Relaxed structures: MgHg4STe4

Hydrostatic pressure was applied to MgHg4STe4. The atoms and the lattice relaxed at each pressure.

MgHg4STe4 (I-4m2), relaxed in HISS+SOC (our DFT code):
{"group": "I-4m2", "cell": {"a": 4.51, "c": 31.598}, "sites": [["Hg", "4e", 0, 0, 0.1043], ["Hg", "4e", 0, 0, 0.2916], ["Mg", "2b", 0, 0, 0.5], ["S", "2c", 0, 0.5, 0.25], ["Te", "4f", 0, 0.5, 0.0515], ["Te", "4f", 0, 0.5, 0.6565]]}

MgHg4STe4 (I-4m2), relaxed in LDA (SIESTA):
{"group": "I-4m2", "cell": {"a": 4.5, "c": 31.201}, "sites": [["Hg", "4e", 0, 0, 0.1041], ["Hg", "4e", 0, 0, 0.2904], ["Mg", "2b", 0, 0, 0.5], ["S", "2c", 0, 0.5, 0.25], ["Te", "4f", 0, 0.5, 0.0514], ["Te", "4f", 0, 0.5, 0.6569]]}

MgHg4STe4 (I-4m2), at 1.5 GPa, relaxed in r2SCAN (our DFT code):
{"group": "I-4m2", "cell": {"a": 4.524, "c": 31.308}, "sites": [["Hg", "4e", 0, 0, 0.1037], ["Hg", "4e", 0, 0, 0.2913], ["Mg", "2b", 0, 0, 0.5], ["S", "2c", 0, 0.5, 0.25], ["Te", "4f", 0, 0.5, 0.0503], ["Te", "4f", 0, 0.5, 0.6563]]}

MgHg4STe4 (I-4m2), at 1.5 GPa, relaxed in PBEsol (our DFT code):
{"group": "I-4m2", "cell": {"a": 4.483, "c": 31.116}, "sites": [["Hg", "4e", 0, 0, 0.104], ["Hg", "4e", 0, 0, 0.2911], ["Mg", "2b", 0, 0, 0.5], ["S", "2c", 0, 0.5, 0.25], ["Te", "4f", 0, 0.5, 0.0509], ["Te", "4f", 0, 0.5, 0.6565]]}

MgHg4STe4 (I-4m2), at 1.5 GPa, relaxed in HSE06 (our DFT code):
{"group": "I-4m2", "cell": {"a": 4.505, "c": 31.477}, "sites": [["Hg", "4e", 0, 0, 0.1035], ["Hg", "4e", 0, 0, 0.2917], ["Mg", "2b", 0, 0, 0.5], ["S", "2c", 0, 0.5, 0.25], ["Te", "4f", 0, 0.5, 0.0504], ["Te", "4f", 0, 0.5, 0.656]]}

MgHg4STe4 (I-4m2), at 1.5 GPa, relaxed in HISS+SOC (our DFT code):
{"group": "I-4m2", "cell": {"a": 4.469, "c": 31.236}, "sites": [["Hg", "4e", 0, 0, 0.1041], ["Hg", "4e", 0, 0, 0.2915], ["Mg", "2b", 0, 0, 0.5], ["S", "2c", 0, 0.5, 0.25], ["Te", "4f", 0, 0.5, 0.0512], ["Te", "4f", 0, 0.5, 0.6564]]}

MgHg4STe4 (I-4m2), at 3 GPa, relaxed in r2SCAN (our DFT code):
{"group": "I-4m2", "cell": {"a": 4.488, "c": 30.911}, "sites": [["Hg", "4e", 0, 0, 0.1036], ["Hg", "4e", 0, 0, 0.2911], ["Mg", "2b", 0, 0, 0.5], ["S", "2c", 0, 0.5, 0.25], ["Te", "4f", 0, 0.5, 0.0501], ["Te", "4f", 0, 0.5, 0.6563]]}

MgHg4STe4 (I-4m2), at 3 GPa, relaxed in PBEsol (our DFT code):
{"group": "I-4m2", "cell": {"a": 4.448, "c": 30.732}, "sites": [["Hg", "4e", 0, 0, 0.1039], ["Hg", "4e", 0, 0, 0.291], ["Mg", "2b", 0, 0, 0.5], ["S", "2c", 0, 0.5, 0.25], ["Te", "4f", 0, 0.5, 0.0506], ["Te", "4f", 0, 0.5, 0.6565]]}

MgHg4STe4 (I-4m2), at 3 GPa, relaxed in HSE06 (our DFT code):
{"group": "I-4m2", "cell": {"a": 4.467, "c": 31.123}, "sites": [["Hg", "4e", 0, 0, 0.1034], ["Hg", "4e", 0, 0, 0.2915], ["Mg", "2b", 0, 0, 0.5], ["S", "2c", 0, 0.5, 0.25], ["Te", "4f", 0, 0.5, 0.0502], ["Te", "4f", 0, 0.5, 0.656]]}

MgHg4STe4 (I-4m2), at 3 GPa, relaxed in HISS+SOC (our DFT code):
{"group": "I-4m2", "cell": {"a": 4.432, "c": 30.953}, "sites": [["Hg", "4e", 0, 0, 0.104], ["Hg", "4e", 0, 0, 0.2914], ["Mg", "2b", 0, 0, 0.5], ["S", "2c", 0, 0.5, 0.25], ["Te", "4f", 0, 0.5, 0.051], ["Te", "4f", 0, 0.5, 0.6564]]}

MgHg4STe4 (I-4m2), at 4.5 GPa, relaxed in r2SCAN (our DFT code):
{"group": "I-4m2", "cell": {"a": 4.46, "c": 30.522}, "sites": [["Hg", "4e", 0, 0, 0.1035], ["Hg", "4e", 0, 0, 0.2909], ["Mg", "2b", 0, 0, 0.5], ["S", "2c", 0, 0.5, 0.25], ["Te", "4f", 0, 0.5, 0.0499], ["Te", "4f", 0, 0.5, 0.6563]]}

MgHg4STe4 (I-4m2), at 4.5 GPa, relaxed in PBEsol (our DFT code):
{"group": "I-4m2", "cell": {"a": 4.421, "c": 30.353}, "sites": [["Hg", "4e", 0, 0, 0.1038], ["Hg", "4e", 0, 0, 0.2908], ["Mg", "2b", 0, 0, 0.5], ["S", "2c", 0, 0.5, 0.25], ["Te", "4f", 0, 0.5, 0.0504], ["Te", "4f", 0, 0.5, 0.6565]]}

MgHg4STe4 (I-4m2), at 4.5 GPa, relaxed in HSE06 (our DFT code):
{"group": "I-4m2", "cell": {"a": 4.434, "c": 30.791}, "sites": [["Hg", "4e", 0, 0, 0.1033], ["Hg", "4e", 0, 0, 0.2914], ["Mg", "2b", 0, 0, 0.5], ["S", "2c", 0, 0.5, 0.25], ["Te", "4f", 0, 0.5, 0.0501], ["Te", "4f", 0, 0.5, 0.656]]}

MgHg4STe4 (I-4m2), at 4.5 GPa, relaxed in HISS+SOC (our DFT code):
{"group": "I-4m2", "cell": {"a": 4.401, "c": 30.661}, "sites": [["Hg", "4e", 0, 0, 0.1039], ["Hg", "4e", 0, 0, 0.2913], ["Mg", "2b", 0, 0, 0.5], ["S", "2c", 0, 0.5, 0.25], ["Te", "4f", 0, 0.5, 0.0508], ["Te", "4f", 0, 0.5, 0.6563]]}

MgHg4STe4 (I-4m2), at 6 GPa, relaxed in r2SCAN (our DFT code):
{"group": "I-4m2", "cell": {"a": 4.439, "c": 30.102}, "sites": [["Hg", "4e", 0, 0, 0.1034], ["Hg", "4e", 0, 0, 0.2908], ["Mg", "2b", 0, 0, 0.5], ["S", "2c", 0, 0.5, 0.25], ["Te", "4f", 0, 0.5, 0.0497], ["Te", "4f", 0, 0.5, 0.6564]]}

MgHg4STe4 (I-4m2), at 6 GPa, relaxed in PBEsol (our DFT code):
{"group": "I-4m2", "cell": {"a": 4.403, "c": 29.91}, "sites": [["Hg", "4e", 0, 0, 0.1037], ["Hg", "4e", 0, 0, 0.2906], ["Mg", "2b", 0, 0, 0.5], ["S", "2c", 0, 0.5, 0.25], ["Te", "4f", 0, 0.5, 0.0502], ["Te", "4f", 0, 0.5, 0.6565]]}

MgHg4STe4 (I-4m2), at 6 GPa, relaxed in HSE06 (our DFT code):
{"group": "I-4m2", "cell": {"a": 4.407, "c": 30.468}, "sites": [["Hg", "4e", 0, 0, 0.1033], ["Hg", "4e", 0, 0, 0.2912], ["Mg", "2b", 0, 0, 0.5], ["S", "2c", 0, 0.5, 0.25], ["Te", "4f", 0, 0.5, 0.0499], ["Te", "4f", 0, 0.5, 0.656]]}

MgHg4STe4 (I-4m2), at 6 GPa, relaxed in HISS+SOC (our DFT code):
{"group": "I-4m2", "cell": {"a": 4.375, "c": 30.383}, "sites": [["Hg", "4e", 0, 0, 0.1038], ["Hg", "4e", 0, 0, 0.2912], ["Mg", "2b", 0, 0, 0.5], ["S", "2c", 0, 0.5, 0.25], ["Te", "4f", 0, 0.5, 0.0506], ["Te", "4f", 0, 0.5, 0.6563]]}

MgHg4STe4 (I-4m2), at 6 GPa, relaxed in LDA (SIESTA):
{"group": "I-4m2", "cell": {"a": 4.452, "c": 28.917}, "sites": [["Hg", "4e", 0, 0, 0.1036], ["Hg", "4e", 0, 0, 0.2891], ["Mg", "2b", 0, 0, 0.5], ["S", "2c", 0, 0.5, 0.25], ["Te", "4f", 0, 0.5, 0.05], ["Te", "4f", 0, 0.5, 0.6572]]}
